Relaxed structures: InGa3Al2P2As4

One point defect at a time was put into InGa3Al2P2As4: Al vacancy (site 1 of 4); Al vacancy (site 3 of 4); P-on-As antisite (site 4 of 8). The perfect cell has 24 atoms. Its lattice was held, and the atoms relaxed.

InGa3Al2P2As4 (P1), relaxed in PBEsol:
24
Lattice="1.1541 -5.999 -3.2662 4.6323 -0.0022 6.5389 -8.0768 -6.0125 3.2681" pbc="T T T"
Al 1.254 -5.976 -0.85
In -2.365 -7.941 -0.744
As 0.109 -3.983 0.032
As -3.56 -10.094 0.077
Al 3.539 -5.956 2.374
Ga -3.508 -10.039 2.512
Ga -6.932 -7.922 2.475
Ga -0.069 -7.901 2.48
Al -3.445 -5.989 2.477
Ga 0.001 -4.04 2.476
As 2.343 -3.977 3.145
As 2.241 -7.829 3.218
As -1.177 -9.967 3.281
As -4.609 -7.986 3.273
P -1.182 -5.953 3.281
P 5.76 -5.995 3.281
As -1.044 -1.971 3.304
Ga -1.217 -10.052 5.75
Ga -4.63 -7.928 5.716
Al -1.168 -5.975 5.696
In 2.288 -3.998 5.729
As -2.321 -7.99 6.546
P -5.739 -6.004 6.528
P 0.999 -5.949 6.661

A neutral Al vacancy (site 1 of 4) in InGa3Al2P2As4 (P1), 24-atom cell, spin-polarized, relaxed in PBEsol:
23
Lattice="1.1541 -5.999 -3.2662 4.6323 -0.0022 6.5389 -8.0768 -6.0125 3.2681" pbc="T T T"
In -2.359 -7.891 -0.937
Al 1.274 -5.983 -0.861
As 0.072 -4.002 0.044
As -3.552 -10.063 0.079
P 3.433 -6.061 0.157
Ga -6.985 -7.909 2.536
Ga 0.006 -7.867 2.508
Al -3.447 -6.001 2.465
Ga 0.034 -4.046 2.519
Ga -3.531 -10.103 2.584
As 2.452 -7.425 2.954
As 2.44 -4.295 3.04
As -1.151 -9.951 3.326
As -4.628 -8.007 3.314
P -1.19 -5.96 3.303
P 5.685 -6.019 3.309
As -1.06 -1.982 3.303
In 2.248 -3.859 5.624
Al -1.182 -5.988 5.723
Ga -1.27 -10.104 5.808
Ga -4.71 -8.019 5.799
As -2.35 -8.012 6.589
P 1.029 -5.896 6.623

A neutral Al vacancy (site 3 of 4) in InGa3Al2P2As4 (P1), 24-atom cell, spin-polarized, relaxed in PBEsol:
23
Lattice="1.1541 -5.999 -3.2662 4.6323 -0.0022 6.5389 -8.0768 -6.0125 3.2681" pbc="T T T"
In -2.249 -7.921 -0.689
As 0.319 -7.702 -0.09
P 3.36 -5.997 0.013
As 0.29 -4.224 -0.016
As -3.56 -10.069 0.088
Ga -0.071 -7.892 2.374
Al 3.542 -5.953 2.365
Ga -0.056 -3.963 2.434
Ga -3.589 -10.073 2.543
Ga -7.024 -7.984 2.524
Al -3.455 -5.994 2.489
As -1.2 -9.966 3.25
As 2.241 -7.846 3.236
As 2.315 -3.981 3.174
As -4.657 -7.988 3.293
P 5.72 -6.018 3.302
P -1.175 -5.942 3.266
Al -1.163 -5.988 5.685
Ga -1.252 -10.087 5.756
Ga -4.702 -7.899 5.754
In 2.394 -3.99 5.796
As -2.347 -8 6.557
P 1.017 -5.948 6.664

A neutral P-on-As antisite (site 4 of 8) in InGa3Al2P2As4 (P1), 24-atom cell, relaxed in PBEsol:
24
Lattice="1.1541 -5.999 -3.2662 4.6323 -0.0022 6.5389 -8.0768 -6.0125 3.2681" pbc="T T T"
Al 1.264 -5.978 -0.853
In -2.369 -7.93 -0.746
As 0.11 -3.989 0.033
As -3.559 -10.088 0.077
Al 3.535 -5.963 2.372
Ga -3.454 -10.036 2.524
Ga -0.104 -7.951 2.511
Ga -6.919 -7.935 2.465
Al -3.445 -5.981 2.476
Ga -0.003 -4.05 2.48
As 2.342 -3.98 3.145
As 2.223 -7.835 3.215
P -1.184 -9.966 3.286
As -4.593 -7.991 3.271
P -1.189 -5.963 3.298
P 5.77 -5.995 3.264
As -1.049 -1.976 3.32
Ga -1.212 -10.045 5.696
Ga -4.628 -7.93 5.716
Al -1.202 -5.92 5.72
In 2.287 -3.997 5.731
As -2.314 -7.983 6.532
P -5.722 -5.996 6.525
P 0.982 -5.939 6.661
